Relaxed structures: Ir2NiSn

In Ir2NiSn, every Ir atom was replaced by Mn, Fe, Cu or Ru. Each began in the structure of Ir2NiSn, and the atoms and the lattice relaxed within its symmetry.

Ir2NiSn (P4/mmm), relaxed in r2SCAN (our DFT code):
{"group": "P4/mmm", "cell": {"a": 3.957, "c": 3.732}, "sites": [["Ir", "2e", 0, 0.5, 0.5], ["Ni", "1c", 0.5, 0.5, 0], ["Sn", "1a", 0, 0, 0]]}

Ir2NiSn (P4/mmm), relaxed in AM05 (VASP):
{"group": "P4/mmm", "cell": {"a": 3.918, "c": 3.748}, "sites": [["Ir", "2e", 0, 0.5, 0.5], ["Ni", "1c", 0.5, 0.5, 0], ["Sn", "1a", 0, 0, 0]]}

Ir2NiSn (P4/mmm), relaxed in HISS (our DFT code):
{"group": "P4/mmm", "cell": {"a": 3.938, "c": 3.68}, "sites": [["Ir", "2e", 0, 0.5, 0.5], ["Ni", "1c", 0.5, 0.5, 0], ["Sn", "1a", 0, 0, 0]]}

Ir2NiSn (P4/mmm), relaxed in HSE06 (our DFT code):
{"group": "P4/mmm", "cell": {"a": 3.964, "c": 3.684}, "sites": [["Ir", "2e", 0, 0.5, 0.5], ["Ni", "1c", 0.5, 0.5, 0], ["Sn", "1a", 0, 0, 0]]}

Ir2NiSn (P4/mmm), relaxed in optB88-vdW (SIESTA):
{"group": "P4/mmm", "cell": {"a": 3.99, "c": 3.832}, "sites": [["Ir", "2e", 0, 0.5, 0.5], ["Ni", "1c", 0.5, 0.5, 0], ["Sn", "1a", 0, 0, 0]]}

Mn2NiSn (P4/mmm), spin-polarized, relaxed in r2SCAN (our DFT code):
{"group": "P4/mmm", "cell": {"a": 3.885, "c": 4.015}, "sites": [["Mn", "2e", 0, 0.5, 0.5], ["Ni", "1c", 0.5, 0.5, 0], ["Sn", "1a", 0, 0, 0]]}

Mn2NiSn (P4/mmm), spin-polarized, relaxed in PBEsol (our DFT code):
{"group": "P4/mmm", "cell": {"a": 3.733, "c": 3.885}, "sites": [["Mn", "2e", 0, 0.5, 0.5], ["Ni", "1c", 0.5, 0.5, 0], ["Sn", "1a", 0, 0, 0]]}

Mn2NiSn (P4/mmm), spin-polarized, relaxed in HISS (our DFT code) (doubtful: it relaxed to a cell whose proportions differ from the given one's by over 8%):
{"group": "P4/mmm", "cell": {"a": 4.166, "c": 3.975}, "sites": [["Mn", "2e", 0, 0.5, 0.5], ["Ni", "1c", 0.5, 0.5, 0], ["Sn", "1a", 0, 0, 0]]}

Mn2NiSn (P4/mmm), spin-polarized, relaxed in HSE06 (our DFT code):
{"group": "P4/mmm", "cell": {"a": 4.129, "c": 3.959}, "sites": [["Mn", "2e", 0, 0.5, 0.5], ["Ni", "1c", 0.5, 0.5, 0], ["Sn", "1a", 0, 0, 0]]}

Fe2NiSn (P4/mmm), spin-polarized, relaxed in PBEsol (our DFT code):
{"group": "P4/mmm", "cell": {"a": 3.624, "c": 3.952}, "sites": [["Fe", "2e", 0, 0.5, 0.5], ["Ni", "1c", 0.5, 0.5, 0], ["Sn", "1a", 0, 0, 0]]}

Fe2NiSn (P4/mmm), spin-polarized, relaxed in HISS (our DFT code):
{"group": "P4/mmm", "cell": {"a": 3.707, "c": 4.186}, "sites": [["Fe", "2e", 0, 0.5, 0.5], ["Ni", "1c", 0.5, 0.5, 0], ["Sn", "1a", 0, 0, 0]]}

Fe2NiSn (P4/mmm), spin-polarized, relaxed in HSE06 (our DFT code):
{"group": "P4/mmm", "cell": {"a": 3.708, "c": 4.113}, "sites": [["Fe", "2e", 0, 0.5, 0.5], ["Ni", "1c", 0.5, 0.5, 0], ["Sn", "1a", 0, 0, 0]]}

Cu2NiSn (P4/mmm), relaxed in AM05 (VASP):
{"group": "P4/mmm", "cell": {"a": 3.685, "c": 3.902}, "sites": [["Cu", "2e", 0, 0.5, 0.5], ["Ni", "1c", 0.5, 0.5, 0], ["Sn", "1a", 0, 0, 0]]}

Cu2NiSn (P4/mmm), relaxed in HISS (our DFT code):
{"group": "P4/mmm", "cell": {"a": 3.651, "c": 4.067}, "sites": [["Cu", "2e", 0, 0.5, 0.5], ["Ni", "1c", 0.5, 0.5, 0], ["Sn", "1a", 0, 0, 0]]}

Cu2NiSn (P4/mmm), relaxed in HSE06 (our DFT code):
{"group": "P4/mmm", "cell": {"a": 3.681, "c": 4.046}, "sites": [["Cu", "2e", 0, 0.5, 0.5], ["Ni", "1c", 0.5, 0.5, 0], ["Sn", "1a", 0, 0, 0]]}

Cu2NiSn (P4/mmm), relaxed in optB88-vdW (SIESTA):
{"group": "P4/mmm", "cell": {"a": 3.751, "c": 4.01}, "sites": [["Cu", "2e", 0, 0.5, 0.5], ["Ni", "1c", 0.5, 0.5, 0], ["Sn", "1a", 0, 0, 0]]}

Ru2NiSn (P4/mmm), unstable to distortion according to a learned potential, relaxed in r2SCAN (our DFT code):
{"group": "P4/mmm", "cell": {"a": 4.272, "c": 3.131}, "sites": [["Ni", "1c", 0.5, 0.5, 0], ["Ru", "2e", 0, 0.5, 0.5], ["Sn", "1a", 0, 0, 0]]}

Ru2NiSn (P4/mmm), unstable to distortion according to a learned potential, relaxed in HISS (our DFT code):
{"group": "P4/mmm", "cell": {"a": 4.238, "c": 3.093}, "sites": [["Ni", "1c", 0.5, 0.5, 0], ["Ru", "2e", 0, 0.5, 0.5], ["Sn", "1a", 0, 0, 0]]}

Ru2NiSn (P4/mmm), unstable to distortion according to a learned potential, relaxed in HSE06 (our DFT code):
{"group": "P4/mmm", "cell": {"a": 4.256, "c": 3.112}, "sites": [["Ni", "1c", 0.5, 0.5, 0], ["Ru", "2e", 0, 0.5, 0.5], ["Sn", "1a", 0, 0, 0]]}

Fe2NiSn (P4/mmm), held on the lattice of Ir2NiSn, spin-polarized, relaxed in r2SCAN (our DFT code):
{"group": "P4/mmm", "cell": {"a": 3.957, "c": 3.732}, "sites": [["Fe", "2e", 0, 0.5, 0.5], ["Ni", "1c", 0.5, 0.5, 0], ["Sn", "1a", 0, 0, 0]]}

Fe2NiSn (P4/mmm), held on the lattice of Ir2NiSn, spin-polarized, relaxed in PBEsol (our DFT code):
{"group": "P4/mmm", "cell": {"a": 3.925, "c": 3.754}, "sites": [["Fe", "2e", 0, 0.5, 0.5], ["Ni", "1c", 0.5, 0.5, 0], ["Sn", "1a", 0, 0, 0]]}

Fe2NiSn (P4/mmm), held on the lattice of Ir2NiSn, spin-polarized, relaxed in HISS (our DFT code):
{"group": "P4/mmm", "cell": {"a": 3.938, "c": 3.68}, "sites": [["Fe", "2e", 0, 0.5, 0.5], ["Ni", "1c", 0.5, 0.5, 0], ["Sn", "1a", 0, 0, 0]]}

Fe2NiSn (P4/mmm), held on the lattice of Ir2NiSn, spin-polarized, relaxed in HSE06 (our DFT code):
{"group": "P4/mmm", "cell": {"a": 3.964, "c": 3.684}, "sites": [["Fe", "2e", 0, 0.5, 0.5], ["Ni", "1c", 0.5, 0.5, 0], ["Sn", "1a", 0, 0, 0]]}
